Relaxed structures: ZrTi3Si4

A uniaxial stress strained ZrTi3Si4 along [010]. Positive strain is tensile. Indices refer to the conventional cell of the ordered crystal (Pm). The atoms and the rest of the lattice relaxed, so that the only stress is the imposed one.

ZrTi3Si4 (Pm), -1% uniaxial strain along [010], relaxed in PBE (GPAW):
{"group": "Pm", "cell": {"a": 5.107, "b": 3.652, "c": 6.705, "beta": 90.56}, "sites": [["Si", "1a", 0.143, 0, 0.5394], ["Si", "1a", 0.3503, 0, 0.0482], ["Si", "1b", 0.6448, 0.5, 0.9685], ["Si", "1b", 0.8608, 0.5, 0.4441], ["Ti", "1a", 0.8742, 0, 0.1754], ["Ti", "1b", 0.1252, 0.5, 0.825], ["Ti", "1b", 0.3728, 0.5, 0.3229], ["Zr", "1a", 0.6288, 0, 0.6765]]}

ZrTi3Si4 (Pm), -2% uniaxial strain along [010], relaxed in PBE (GPAW):
{"group": "Pm", "cell": {"a": 5.114, "b": 3.615, "c": 6.737, "beta": 90.52}, "sites": [["Si", "1a", 0.143, 0, 0.5399], ["Si", "1a", 0.3502, 0, 0.0483], ["Si", "1b", 0.6452, 0.5, 0.9684], ["Si", "1b", 0.8605, 0.5, 0.4437], ["Ti", "1a", 0.8754, 0, 0.1752], ["Ti", "1b", 0.1242, 0.5, 0.8253], ["Ti", "1b", 0.3737, 0.5, 0.323], ["Zr", "1a", 0.6278, 0, 0.6763]]}

ZrTi3Si4 (Pm), -3% uniaxial strain along [010], relaxed in PBE (GPAW):
{"group": "Pm", "cell": {"a": 5.122, "b": 3.578, "c": 6.771, "beta": 90.48}, "sites": [["Si", "1a", 0.1431, 0, 0.5403], ["Si", "1a", 0.3501, 0, 0.0484], ["Si", "1b", 0.6456, 0.5, 0.9682], ["Si", "1b", 0.8601, 0.5, 0.4432], ["Ti", "1a", 0.8766, 0, 0.1749], ["Ti", "1b", 0.1232, 0.5, 0.8256], ["Ti", "1b", 0.3747, 0.5, 0.3232], ["Zr", "1a", 0.6268, 0, 0.6761]]}

ZrTi3Si4 (Pm), -3% uniaxial strain along [010], other dimensions held, relaxed in PBE (GPAW):
{"group": "Pm", "cell": {"a": 5.099, "b": 3.578, "c": 6.675, "beta": 90.59}, "sites": [["Si", "1a", 0.1428, 0, 0.5403], ["Si", "1a", 0.3504, 0, 0.0485], ["Si", "1b", 0.6449, 0.5, 0.9685], ["Si", "1b", 0.8606, 0.5, 0.4431], ["Ti", "1a", 0.8766, 0, 0.1742], ["Ti", "1b", 0.1234, 0.5, 0.826], ["Ti", "1b", 0.374, 0.5, 0.3238], ["Zr", "1a", 0.6273, 0, 0.6755]]}
